Relaxed structures: BaNdV2O5

In BaNdV2O5, every Ba atom was replaced by Ca, Sr or Pb. Each began in the structure of BaNdV2O5, and the atoms and the lattice relaxed within its symmetry.

CaNdV2O5 (P4/mmm), held on the lattice of BaNdV2O5, spin-polarized, relaxed in PBEsol (VASP):
{"group": "P4/mmm", "cell": {"a": 3.871, "c": 7.3}, "sites": [["Ca", "1d", 0.5, 0.5, 0.5], ["Nd", "1c", 0.5, 0.5, 0], ["O", "1b", 0, 0, 0.5], ["O", "4i", 0, 0.5, 0.2269], ["V", "2g", 0, 0, 0.2391]]}
